Relaxed structures: CsVF3

One point defect at a time was put into CsVF3: F vacancy; V vacancy; Cs vacancy. The perfect cell has 40 atoms. Its lattice was held, and the atoms relaxed.

CsVF3 (Pm-3m), spin-polarized, relaxed in PBEsol:
{"group": "Pm-3m", "cell": {"a": 4.222}, "sites": [["Cs", "1a", 0, 0, 0], ["F", "3c", 0, 0.5, 0.5], ["V", "1b", 0.5, 0.5, 0.5]]}

CsVF3 (Pm-3m), spin-polarized, relaxed in r2SCAN+D3(BJ):
{"group": "Pm-3m", "cell": {"a": 4.25}, "sites": [["Cs", "1a", 0, 0, 0], ["F", "3c", 0, 0.5, 0.5], ["V", "1b", 0.5, 0.5, 0.5]]}

A neutral F vacancy in CsVF3 (Pm-3m), 40-atom cell, spin-polarized, relaxed in r2SCAN:
{"group": "P4mm", "cell": {"a": 8.533, "c": 8.533}, "sites": [["Cs", "4d", 0.2502, 0.2502, 0.4992], ["Cs", "4d", 0.2502, 0.2502, 0.0007], ["F", "1a", 0, 0, 0.4998], ["F", "1a", 0, 0, 0.9998], ["F", "1b", 0.5, 0.5, 0.9964], ["F", "2c", 0, 0.5, 0.5002], ["F", "2c", 0, 0.5, 0.9995], ["F", "4e", 0, 0.2498, 0.2502], ["F", "4e", 0, 0.2502, 0.7496], ["F", "4f", 0.2486, 0.5, 0.2497], ["F", "4f", 0.2508, 0.5, 0.7495], ["V", "1a", 0, 0, 0.2498], ["V", "1a", 0, 0, 0.7498], ["V", "1b", 0.5, 0.5, 0.2564], ["V", "1b", 0.5, 0.5, 0.7536], ["V", "2c", 0, 0.5, 0.2499], ["V", "2c", 0, 0.5, 0.7499]]}

A neutral F vacancy in CsVF3 (Pm-3m), 40-atom cell, spin-polarized, relaxed in PBEsol:
{"group": "P4mm", "cell": {"a": 8.445, "c": 8.445}, "sites": [["Cs", "4d", 0.2504, 0.2504, 0.0008], ["Cs", "4d", 0.2505, 0.2505, 0.4991], ["F", "1a", 0, 0, 0.4998], ["F", "1a", 0, 0, 0.9997], ["F", "1b", 0.5, 0.5, 0.9939], ["F", "2c", 0, 0.5, 0.5004], ["F", "2c", 0, 0.5, 0.9996], ["F", "4e", 0, 0.2499, 0.2502], ["F", "4e", 0, 0.2502, 0.7497], ["F", "4f", 0.2487, 0.5, 0.2507], ["F", "4f", 0.2508, 0.5, 0.7488], ["V", "1a", 0, 0, 0.2499], ["V", "1a", 0, 0, 0.7497], ["V", "1b", 0.5, 0.5, 0.2567], ["V", "1b", 0.5, 0.5, 0.7531], ["V", "2c", 0, 0.5, 0.2501], ["V", "2c", 0, 0.5, 0.7498]]}

A neutral F vacancy in CsVF3 (Pm-3m), 40-atom cell, spin-polarized, relaxed in r2SCAN+D3(BJ):
{"group": "P4mm", "cell": {"a": 8.499, "c": 8.499}, "sites": [["Cs", "4d", 0.2503, 0.2503, 0.0006], ["Cs", "4d", 0.2504, 0.2504, 0.4992], ["F", "1a", 0, 0, 0.4998], ["F", "1a", 0, 0, 0.9997], ["F", "1b", 0.5, 0.5, 0.9967], ["F", "2c", 0, 0.5, 0.5002], ["F", "2c", 0, 0.5, 0.9995], ["F", "4e", 0, 0.2499, 0.2502], ["F", "4e", 0, 0.2502, 0.7496], ["F", "4f", 0.2487, 0.5, 0.2498], ["F", "4f", 0.2508, 0.5, 0.7493], ["V", "1a", 0, 0, 0.2498], ["V", "1a", 0, 0, 0.7498], ["V", "1b", 0.5, 0.5, 0.257], ["V", "1b", 0.5, 0.5, 0.7528], ["V", "2c", 0, 0.5, 0.2499], ["V", "2c", 0, 0.5, 0.7499]]}

A neutral V vacancy in CsVF3 (Pm-3m), 40-atom cell, spin-polarized, relaxed in r2SCAN:
{"group": "Pm-3m", "cell": {"a": 8.533}, "sites": [["Cs", "8g", 0.2568, 0.2568, 0.2568], ["F", "6e", 0, 0, 0.2501], ["F", "6f", 0.2217, 0.5, 0.5], ["F", "12h", 0, 0.254, 0.5], ["V", "1a", 0, 0, 0], ["V", "3c", 0, 0.5, 0.5], ["V", "3d", 0, 0, 0.5]]}

A neutral V vacancy in CsVF3 (Pm-3m), 40-atom cell, spin-polarized, relaxed in PBEsol:
{"group": "Pm-3m", "cell": {"a": 8.445}, "sites": [["Cs", "8g", 0.257, 0.257, 0.257], ["F", "6e", 0, 0, 0.2505], ["F", "6f", 0.2237, 0.5, 0.5], ["F", "12h", 0, 0.2524, 0.5], ["V", "1a", 0, 0, 0], ["V", "3c", 0, 0.5, 0.5], ["V", "3d", 0, 0, 0.5]]}

A neutral V vacancy in CsVF3 (Pm-3m), 40-atom cell, spin-polarized, relaxed in r2SCAN+D3(BJ):
{"group": "Pm-3m", "cell": {"a": 8.499}, "sites": [["Cs", "8g", 0.2569, 0.2569, 0.2569], ["F", "6e", 0, 0, 0.2502], ["F", "6f", 0.2227, 0.5, 0.5], ["F", "12h", 0, 0.2537, 0.5], ["V", "1a", 0, 0, 0], ["V", "3c", 0, 0.5, 0.5], ["V", "3d", 0, 0, 0.5]]}

A neutral Cs vacancy in CsVF3 (Pm-3m), 40-atom cell, spin-polarized, relaxed in r2SCAN:
{"group": "Pm-3m", "cell": {"a": 8.533}, "sites": [["Cs", "1b", 0.5, 0.5, 0.5], ["Cs", "3c", 0, 0.5, 0.5], ["Cs", "3d", 0, 0, 0.5], ["F", "12i", 0, 0.2507, 0.2507], ["F", "12j", 0.2493, 0.2493, 0.5], ["V", "8g", 0.2466, 0.2466, 0.2466]]}

A neutral Cs vacancy in CsVF3 (Pm-3m), 40-atom cell, spin-polarized, relaxed in PBEsol:
{"group": "Pm-3m", "cell": {"a": 8.445}, "sites": [["Cs", "1b", 0.5, 0.5, 0.5], ["Cs", "3c", 0, 0.5, 0.5], ["Cs", "3d", 0, 0, 0.5], ["F", "12i", 0, 0.2501, 0.2501], ["F", "12j", 0.2492, 0.2492, 0.5], ["V", "8g", 0.2467, 0.2467, 0.2467]]}

A neutral Cs vacancy in CsVF3 (Pm-3m), 40-atom cell, spin-polarized, relaxed in r2SCAN+D3(BJ):
{"group": "Pm-3m", "cell": {"a": 8.499}, "sites": [["Cs", "1b", 0.5, 0.5, 0.5], ["Cs", "3c", 0, 0.5, 0.5], ["Cs", "3d", 0, 0, 0.5], ["F", "12i", 0, 0.2504, 0.2504], ["F", "12j", 0.2493, 0.2493, 0.5], ["V", "8g", 0.2466, 0.2466, 0.2466]]}
